Relaxed structures: HgN2

In HgN2, every Hg atom was replaced by Zn or Cd. Each began in the structure of HgN2, and the atoms and the lattice relaxed within its symmetry.

ZnN2 (P6/mmm), unstable to distortion according to a learned potential, relaxed in PBEsol (Quantum ESPRESSO):
{"group": "P6/mmm", "cell": {"a": 2.749, "c": 5.906}, "sites": [["N", "2e", 0, 0, 0.405], ["Zn", "1a", 0, 0, 0]]}

ZnN2 (started in P6/mmm), unstable to distortion according to a learned potential, relaxed in r2SCAN (VASP):
{"group": "C2/m", "cell": {"a": 2.779, "b": 4.814, "c": 6.107, "beta": 90.04}, "sites": [["N", "4i", 0, 0, 0.5916], ["Zn", "2a", 0, 0, 0]]}

CdN2 (started in P6/mmm), relaxed in r2SCAN (VASP):
{"group": "C2/m", "cell": {"a": 3.004, "b": 5.204, "c": 6.809, "beta": 90.07}, "sites": [["Cd", "2a", 0, 0, 0], ["N", "4i", 0.0003, 0, 0.582]]}

ZnN2 (C2/m), held on the lattice of HgN2, relaxed in PBEsol (Quantum ESPRESSO):
{"group": "C2/m", "cell": {"a": 3.408, "b": 5.747, "c": 7.651, "beta": 95.2}, "sites": [["N", "4i", 0.0144, 0.5, 0.4284], ["Zn", "2a", 0, 0, 0]]}

ZnN2 (C2/m), held on the lattice of HgN2, relaxed in r2SCAN (VASP):
{"group": "C2/m", "cell": {"a": 3.523, "b": 5.772, "c": 7.39, "beta": 95.12}, "sites": [["N", "4i", 0.0305, 0.5, 0.4277], ["Zn", "2a", 0, 0, 0]]}
